Relaxed structures: HfPtSe4

Biaxial strain was applied to HfPtSe4 in the (100) plane. Positive strain is tensile. Indices refer to the conventional cell of the ordered crystal (C2/m). The atoms and the rest of the lattice relaxed, so that the only stress is the imposed one.

HfPtSe4 (C2/m), -0.5% biaxial strain in the (100) plane, relaxed in r2SCAN+D3(BJ) (VASP):
{"group": "C2/m", "cell": {"a": 13.511, "b": 3.701, "c": 6.17, "beta": 113.81}, "sites": [["Hf", "2d", 0, 0.5, 0.5], ["Pt", "2a", 0, 0, 0], ["Se", "4i", 0.1209, 0.5, 0.9637], ["Se", "4i", 0.1266, 0, 0.4393]]}

HfPtSe4 (C2/m), -0.5% biaxial strain in the (100) plane, relaxed in rev-vdW-DF2 (VASP):
{"group": "C2/m", "cell": {"a": 13.402, "b": 3.714, "c": 6.128, "beta": 113.06}, "sites": [["Hf", "2d", 0, 0.5, 0.5], ["Pt", "2a", 0, 0, 0], ["Se", "4i", 0.1241, 0.5, 0.9641], ["Se", "4i", 0.1296, 0, 0.441]]}

HfPtSe4 (C2/m), -1% biaxial strain in the (100) plane, relaxed in r2SCAN+D3(BJ) (VASP):
{"group": "C2/m", "cell": {"a": 13.536, "b": 3.683, "c": 6.139, "beta": 113.54}, "sites": [["Hf", "2d", 0, 0.5, 0.5], ["Pt", "2a", 0, 0, 0], ["Se", "4i", 0.1212, 0.5, 0.9635], ["Se", "4i", 0.1269, 0, 0.4395]]}

HfPtSe4 (C2/m), -1.5% biaxial strain in the (100) plane, relaxed in r2SCAN+D3(BJ) (VASP):
{"group": "C2/m", "cell": {"a": 13.554, "b": 3.664, "c": 6.108, "beta": 113.22}, "sites": [["Hf", "2d", 0, 0.5, 0.5], ["Pt", "2a", 0, 0, 0], ["Se", "4i", 0.1215, 0.5, 0.9631], ["Se", "4i", 0.1272, 0, 0.4393]]}

HfPtSe4 (C2/m), -1.5% biaxial strain in the (100) plane, relaxed in rev-vdW-DF2 (VASP):
{"group": "C2/m", "cell": {"a": 13.441, "b": 3.677, "c": 6.067, "beta": 112.31}, "sites": [["Hf", "2d", 0, 0.5, 0.5], ["Pt", "2a", 0, 0, 0], ["Se", "4i", 0.1248, 0.5, 0.9626], ["Se", "4i", 0.13, 0, 0.44]]}

HfPtSe4 (C2/m), -1.5% biaxial strain in the (100) plane, other dimensions held, relaxed in r2SCAN+D3(BJ) (VASP):
{"group": "C2/m", "cell": {"a": 13.445, "b": 3.664, "c": 6.108, "beta": 113.66}, "sites": [["Hf", "2d", 0, 0.5, 0.5], ["Pt", "2a", 0, 0, 0], ["Se", "4i", 0.1229, 0.5, 0.9652], ["Se", "4i", 0.1283, 0, 0.4415]]}

HfPtSe4 (C2/m), -1.5% biaxial strain in the (100) plane, other dimensions held, relaxed in rev-vdW-DF2 (VASP):
{"group": "C2/m", "cell": {"a": 13.348, "b": 3.677, "c": 6.066, "beta": 113.1}, "sites": [["Hf", "2d", 0, 0.5, 0.5], ["Pt", "2a", 0, 0, 0], ["Se", "4i", 0.1263, 0.5, 0.9666], ["Se", "4i", 0.1314, 0, 0.4442]]}
